Sr2IrCd (Cm)

This crystal was built from Sr2IrZn (R3m) by replacing Zn by Cd.

How was it computed?
The geometry is from PBEsol (420 eV cutoff) under symmetry constraints. Values from the hybrid HSE06, the machine-learned potential MACE-MPA-0 and r2SCAN follow a separate relaxation.

Computing times, on virtual CPUs of a shared AMD EPYC server
Method | k-points | One run
PBEsol | 10×10×5 | 66 s on 1 CPU
r2SCAN | 10×10×5 | 73 s on 1 CPU
HSE06 | 8×8×4 | 66 s on 4 CPUs
MACE-MPA-0 | n/a | under 1 s on 1 CPU
One run is the wall time to compute the 4-atom cell from scratch, at fixed geometry with those k-points, plus any analysis of its bands, orbitals and charges, which differs between methods.

The relaxed crystal lies within 0.1 Å of the higher symmetry R3m. In a test of crystals so near a higher symmetry, about one in twenty had stopped over 1 meV per atom short of its minimum. The Fermi velocity is from interpolated bands, which at times puts it 10 to 20% too low. HSE06 tends to make a metal's bands too wide and its moments too large, so a GGA is often nearer to measurement. The density of states is a broadened average over interpolated bands, and can be 20% or more from the value at the Fermi level itself.

What does the calculation predict?
Property | PBEsol | HSE06 | MACE-MPA-0 | r2SCAN
Formation energy (eV/atom) | −0.114 | −0.149 | −0.159 | −0.196
Volume per atom (Å³) | 34.21 | 35.88 | 36.40 | 35.80
Bulk modulus (GPa) | 25 | 23 | 20 | 24
Density of states at E_F (states/eV per atom) | 0.70 | 0.65 | n/a | 0.70
Shear modulus (GPa) | 8 | 7 | 7 | 8
Debye temperature from elasticity (K) | 120 | 116 | 112 | 120
Highest phonon at Γ (cm⁻¹) | 183 | 173 | 167 | 179
Mean Fermi velocity (10⁵ m/s) | 4.0 | 4.3 | n/a | 4.2

It has no band gap in PBEsol. It has none in HSE06 either.

What is known of its stability?
At 0 K, PBEsol finds no imaginary vibration at the zone centre, though MACE-MPA-0 finds a vibration that is very soft or unstable.

Where are the atoms?
data_Sr2IrCd
_symmetry_space_group_name_H-M 'Cm'
_symmetry_Int_Tables_number 8
_cell_length_a 7.942
_cell_length_b 4.584
_cell_length_c 7.975
_cell_angle_alpha 90
_cell_angle_beta 109.5
_cell_angle_gamma 90
loop_
_atom_site_label
_atom_site_fract_x
_atom_site_fract_y
_atom_site_fract_z
Cd1 0.2501 0 0.7503
Sr1 0.0013 0 0.0026
Sr2 0.8326 0 0.4991
Ir1 0.5841 0 0.7525